Relaxed structures: Ca2CuO2Br2

Biaxial strain was applied to a sheet of Ca2CuO2Br2 in its plane. Positive strain is tensile. Only the atoms relaxed in the strained cells.

A sheet of Ca2CuO2Br2, relaxed in PBE (GPAW):
7
Lattice="-3.8896 0 0 0 -3.8896 0 0 0 18.9214" pbc="T T F"
Br 0 0 6.423
Ca -1.945 -1.945 7.89
O 0 -1.945 9.461
O -1.945 0 9.461
Cu 0 0 9.461
Ca -1.945 -1.945 11.032
Br 0 0 12.498

A sheet of Ca2CuO2Br2, relaxed in LDA (SIESTA):
7
Lattice="-3.7867 0 0 0 -3.7867 0 0 0 18.9214" pbc="T T F"
Br 0 0 6.532
Ca -1.893 -1.893 7.936
O 0 -1.893 9.461
O -1.893 0 9.461
Cu 0 0 9.461
Ca -1.893 -1.893 10.985
Br 0 0 12.389

A sheet of Ca2CuO2Br2, +0.8% biaxial strain in its plane, relaxed in PBEsol (our DFT code):
7
Lattice="-3.8463 0 0 0 -3.8463 0 0 0 18.9214" pbc="T T F"
Br 0 0 6.501
Ca -1.923 -1.923 7.923
O 0 -1.923 9.461
O -1.923 0 9.461
Cu 0 0 9.461
Ca -1.923 -1.923 10.998
Br 0 0 12.421

A sheet of Ca2CuO2Br2, +0.8% biaxial strain in its plane, relaxed in r2SCAN (our DFT code):
7
Lattice="-3.871 0 0 0 -3.871 0 0 0 18.9214" pbc="T T F"
Br 0 0 6.476
Ca -1.935 -1.935 7.914
O 0 -1.935 9.461
O -1.935 0 9.461
Cu 0 0 9.461
Ca -1.935 -1.935 11.007
Br 0 0 12.445

A sheet of Ca2CuO2Br2, +0.8% biaxial strain in its plane, relaxed in LDA (SIESTA):
7
Lattice="-3.8174 0 0 0 -3.8174 0 0 0 18.9214" pbc="T T F"
Br 0 0 6.553
Ca -1.909 -1.909 7.943
O 0 -1.909 9.461
O -1.909 0 9.461
Cu 0 0 9.461
Ca -1.909 -1.909 10.978
Br 0 0 12.369

A sheet of Ca2CuO2Br2, +1.6% biaxial strain in its plane, relaxed in PBEsol (our DFT code):
7
Lattice="-3.8768 0 0 0 -3.8768 0 0 0 18.9214" pbc="T T F"
Br 0 0 6.519
Ca -1.938 -1.938 7.93
O 0 -1.938 9.461
O -1.938 0 9.461
Cu 0 0 9.461
Ca -1.938 -1.938 10.992
Br 0 0 12.402

A sheet of Ca2CuO2Br2, +1.6% biaxial strain in its plane, relaxed in r2SCAN (our DFT code):
7
Lattice="-3.9017 0 0 0 -3.9017 0 0 0 18.9214" pbc="T T F"
Br 0 0 6.493
Ca -1.951 -1.951 7.92
O 0 -1.951 9.461
O -1.951 0 9.461
Cu 0 0 9.461
Ca -1.951 -1.951 11.001
Br 0 0 12.428

A sheet of Ca2CuO2Br2, +1.6% biaxial strain in its plane, relaxed in LDA (SIESTA):
7
Lattice="-3.8477 0 0 0 -3.8477 0 0 0 18.9214" pbc="T T F"
Br 0 0 6.572
Ca -1.924 -1.924 7.95
O 0 -1.924 9.461
O -1.924 0 9.461
Cu 0 0 9.461
Ca -1.924 -1.924 10.971
Br 0 0 12.349

A sheet of Ca2CuO2Br2, +2.4% biaxial strain in its plane, relaxed in PBEsol (our DFT code):
7
Lattice="-3.9074 0 0 0 -3.9074 0 0 0 18.9214" pbc="T T F"
Br 0 0 6.537
Ca -1.954 -1.954 7.936
O 0 -1.954 9.461
O -1.954 0 9.461
Cu 0 0 9.461
Ca -1.954 -1.954 10.985
Br 0 0 12.384

A sheet of Ca2CuO2Br2, +2.4% biaxial strain in its plane, relaxed in PBE (GPAW):
7
Lattice="-3.9823 0 0 0 -3.9823 0 0 0 18.9214" pbc="T T F"
Br 0 0 6.474
Ca -1.991 -1.991 7.908
O 0 -1.991 9.461
O -1.991 0 9.461
Cu 0 0 9.461
Ca -1.991 -1.991 11.013
Br 0 0 12.447

A sheet of Ca2CuO2Br2, +2.4% biaxial strain in its plane, relaxed in r2SCAN (our DFT code):
7
Lattice="-3.9324 0 0 0 -3.9324 0 0 0 18.9214" pbc="T T F"
Br 0 0 6.51
Ca -1.966 -1.966 7.926
O 0 -1.966 9.461
O -1.966 0 9.461
Cu 0 0 9.461
Ca -1.966 -1.966 10.995
Br 0 0 12.411

A sheet of Ca2CuO2Br2, +2.4% biaxial strain in its plane, relaxed in LDA (SIESTA):
7
Lattice="-3.878 0 0 0 -3.878 0 0 0 18.9214" pbc="T T F"
Br 0 0 6.591
Ca -1.939 -1.939 7.957
O 0 -1.939 9.461
O -1.939 0 9.461
Cu 0 0 9.461
Ca -1.939 -1.939 10.964
Br 0 0 12.33
